Relaxed structures: Ag2In2SeTe3

In Ag2In2SeTe3, a fraction x of the In atoms was replaced by Ga. Every composition used one cell of 8 atoms with 2 of these sites, and the atoms and the lattice relaxed.

Ag2In2SeTe3 (C2), relaxed in HSE06 (our DFT code):
{"group": "C2", "cell": {"a": 14.061, "b": 6.466, "c": 6.42, "beta": 116.48}, "sites": [["Ag", "4c", 0.1193, 0.0009, 0.8578], ["In", "4c", 0.122, 0.4805, 0.381], ["Se", "2b", 0, 0.2497, 0.5], ["Te", "2a", 0, 0.7355, 0], ["Te", "4c", 0.2499, 0.7374, 0.7527]]}

Ag2In2SeTe3 (C2), relaxed in optPBE-vdW (VASP):
{"group": "C2", "cell": {"a": 14.282, "b": 6.531, "c": 6.492, "beta": 116.38}, "sites": [["Ag", "4c", 0.1189, 0.0007, 0.856], ["In", "4c", 0.1222, 0.4806, 0.3805], ["Se", "2b", 0, 0.2452, 0.5], ["Te", "2a", 0, 0.7413, 0], ["Te", "4c", 0.25, 0.7369, 0.7581]]}

Ag2In2SeTe3 (C2), relaxed in HSEsol (our DFT code):
{"group": "C2", "cell": {"a": 13.901, "b": 6.363, "c": 6.328, "beta": 116.43}, "sites": [["Ag", "4c", 0.119, 0.0012, 0.8572], ["In", "4c", 0.1221, 0.4803, 0.3811], ["Se", "2b", 0, 0.2464, 0.5], ["Te", "2a", 0, 0.7385, 0], ["Te", "4c", 0.2499, 0.7375, 0.7557]]}

Ag2InGaSeTe3 (P1), relaxed in HSE06 (our DFT code):
8
Lattice="6.8521 -3.2074 -0.0231 6.8441 3.1896 -0.0229 -2.8278 0.0038 5.6712" pbc="T T T"
Te 6.856 1.422 0.077
Ag 11.671 0.007 0.763
Te 9.487 -1.609 1.398
Ga 7.429 -0.141 2.13
Se 5.531 -1.543 2.779
In 3.429 -0.121 3.484
Te 8.114 1.426 4.138
Ag -0.781 -0.002 4.872

Ag2InGaSeTe3 (P1), relaxed in optPBE-vdW (VASP):
8
Lattice="6.9603 -3.2378 -0.0085 6.954 3.2238 -0.0089 -2.8607 0.0025 5.7301" pbc="T T T"
Te 6.964 1.47 0.094
Ag 11.859 0.016 0.809
Te 9.653 -1.621 1.403
Ga 7.556 -0.141 2.166
Se 5.629 -1.583 2.827
In 3.486 -0.121 3.531
Te 8.241 1.437 4.226
Ag -0.784 -0.01 4.922

Ag2InGaSeTe3 (P1), relaxed in HSEsol (our DFT code):
8
Lattice="6.7791 -3.1568 -0.0107 6.7709 3.1386 -0.0093 -2.7871 0.005 5.585" pbc="T T T"
Te 6.782 1.417 0.089
Ag 11.55 0.011 0.779
Te 9.397 -1.584 1.378
Ga 7.357 -0.141 2.115
Se 5.478 -1.537 2.751
In 3.399 -0.12 3.44
Te 8.027 1.405 4.11
Ag -0.77 0 4.796

Ag2Ga2SeTe3 (C2), relaxed in HSE06 (our DFT code):
{"group": "C2", "cell": {"a": 13.312, "b": 6.335, "c": 6.256, "beta": 116.99}, "sites": [["Ag", "4c", 0.1193, 0.0023, 0.8598], ["Ga", "4c", 0.1213, 0.4806, 0.382], ["Se", "2b", 0, 0.2704, 0.5], ["Te", "2a", 0, 0.712, 0], ["Te", "4c", 0.2497, 0.7374, 0.7307]]}

Ag2Ga2SeTe3 (C2), relaxed in HSEsol (our DFT code):
{"group": "C2", "cell": {"a": 13.18, "b": 6.234, "c": 6.162, "beta": 116.87}, "sites": [["Ag", "4c", 0.1186, 0.0026, 0.8587], ["Ga", "4c", 0.1216, 0.4803, 0.3823], ["Se", "2b", 0, 0.2675, 0.5], ["Te", "2a", 0, 0.7146, 0], ["Te", "4c", 0.2497, 0.7375, 0.7335]]}
